Crystal record: Ir4Zn3Si (I4/mmm)

The starting structure is a calculated one from the Alexandria database (agm006076557).

The geometry is from r2SCAN (our DFT code, 500 eV cutoff) under symmetry constraints. Values from the hybrid HSE06 (our DFT code), PBEsol (our DFT code) and the machine-learned potential PET-MAD-S 1.6 follow a separate relaxation.

Computing times, on virtual CPUs of a shared AMD EPYC server
Method | k-points | One run
r2SCAN (our DFT code) | 9×9×9 | 45 s on 1 CPU
PBEsol (our DFT code) | 9×9×9 | 44 s on 1 CPU
MS1 (VASP) | 9×9×9 | not given
r2SCAN+SOC (our DFT code) | 9×9×9 | 2 min on 2 CPUs
HSE06 (our DFT code) | 7×7×7 | 46 s on 6 CPUs
PET-MAD-S 1.6 | n/a | under 1 s on 1 CPU
One run is the wall time to compute the 8-atom cell from scratch, at fixed geometry with those k-points, plus any analysis of its bands, orbitals and charges, which differs between methods.

HSE06 tends to make a metal's bands too wide and its moments too large, so a GGA is often nearer to measurement. The density of states is a broadened average over interpolated bands, and can be 20% or more from the value at the Fermi level itself.

The crystal is tetragonal (I4/mmm). Its primitive cell in POSCAR format:
Ir4Zn3Si
1.0
0 -4.2049 0
-4.2049 0 0
2.1025 -2.1025 -6.0036
Si Zn Ir
1 3 4
Direct
0.5 0.5 0
0 0 0
0.2472 0.7528 0.5055
0.7528 0.2472 0.4945
0.62 0.88 0.76
0.38 0.12 0.24
0.12 0.38 0.76
0.88 0.62 0.24

At 0 K, PBEsol finds no imaginary vibration at the zone centre.

Property | r2SCAN | HSE06 | PBEsol | PET-MAD-S 1.6
Formation energy (eV/atom) | −0.396 | −0.489 | −0.348 | −0.394
Volume per atom (Å³) | 13.27 | 13.27 | 13.16 | 13.27
Bulk modulus (GPa) | 250 | 248 | 253 | 225
Density of states at E_F (states/eV per atom) | 0.22 | 0.18 | 0.24 | n/a
Shear modulus (GPa) | 110 | 115 | 108 | 104
Debye temperature from elasticity (K) | 374 | 382 | 371 | 364
Highest phonon at Γ (cm⁻¹) | n/a | 324 | 321 | 310

It has no band gap in r2SCAN, and the states at the Fermi level are mainly Ir d. It has none in HSE06 either.